Relaxed structures: Ca2CuO2Cl2

Shear strain was applied to Ca2CuO2Cl2 between [110] and [001]. The strain is the decrease of the right angle between them, in hundredths of a radian. Only the atoms relaxed in the strained cells.

Ca2CuO2Cl2 (I4/mmm), relaxed in PBE+D3(BJ) (CP2K):
{"group": "I4/mmm", "cell": {"a": 3.878, "c": 14.842}, "sites": [["Ca", "4e", 0, 0, 0.3932], ["Cl", "4e", 0, 0, 0.1852], ["Cu", "2a", 0, 0, 0], ["O", "4c", 0, 0.5, 0]]}

Ca2CuO2Cl2 (I4/mmm), +1.2% shear strain between [110] and [001], relaxed in PBEsol (VASP):
{"group": "C2/m", "cell": {"a": 5.416, "b": 5.416, "c": 7.901, "beta": 109.36}, "sites": [["Ca", "4i", 0.1031, 0.5, 0.2092], ["Cl", "4i", 0.1829, 0, 0.3664], ["Cu", "2a", 0, 0, 0], ["O", "4e", 0.25, 0.25, 0]]}

Ca2CuO2Cl2 (I4/mmm), +1.2% shear strain between [110] and [001], relaxed in PBE+D3(BJ) (CP2K):
{"group": "C2/m", "cell": {"a": 5.485, "b": 5.485, "c": 7.881, "beta": 109.67}, "sites": [["Ca", "4i", 0.1055, 0.5, 0.2137], ["Cl", "4i", 0.1853, 0, 0.3704], ["Cu", "2a", 0, 0, 0], ["O", "4e", 0.25, 0.25, 0]]}

Ca2CuO2Cl2 (I4/mmm), +2.4% shear strain between [110] and [001], relaxed in PBEsol (VASP):
{"group": "C2/m", "cell": {"a": 5.416, "b": 5.416, "c": 7.871, "beta": 108.74}, "sites": [["Ca", "4i", 0.1017, 0.5, 0.2092], ["Cl", "4i", 0.1826, 0, 0.3665], ["Cu", "2a", 0, 0, 0], ["O", "4e", 0.25, 0.25, 0]]}

Ca2CuO2Cl2 (I4/mmm), +2.4% shear strain between [110] and [001], relaxed in PBE+D3(BJ) (CP2K):
{"group": "C2/m", "cell": {"a": 5.485, "b": 5.485, "c": 7.851, "beta": 109.07}, "sites": [["Ca", "4i", 0.1043, 0.5, 0.2137], ["Cl", "4i", 0.1854, 0, 0.3705], ["Cu", "2a", 0, 0, 0], ["O", "4e", 0.25, 0.25, 0]]}

Ca2CuO2Cl2 (I4/mmm), +3.6% shear strain between [110] and [001], relaxed in PBEsol (VASP):
{"group": "C2/m", "cell": {"a": 5.417, "b": 5.416, "c": 7.841, "beta": 108.13}, "sites": [["Ca", "4i", 0.1003, 0.5, 0.2092], ["Cl", "4i", 0.1824, 0, 0.3665], ["Cu", "2a", 0, 0, 0], ["O", "4e", 0.25, 0.25, 0]]}

Ca2CuO2Cl2 (I4/mmm), +3.6% shear strain between [110] and [001], relaxed in PBE+D3(BJ) (CP2K):
{"group": "C2/m", "cell": {"a": 5.485, "b": 5.485, "c": 7.82, "beta": 108.46}, "sites": [["Ca", "4i", 0.103, 0.5, 0.2137], ["Cl", "4i", 0.1855, 0, 0.3706], ["Cu", "2a", 0, 0, 0], ["O", "4e", 0.25, 0.25, 0]]}
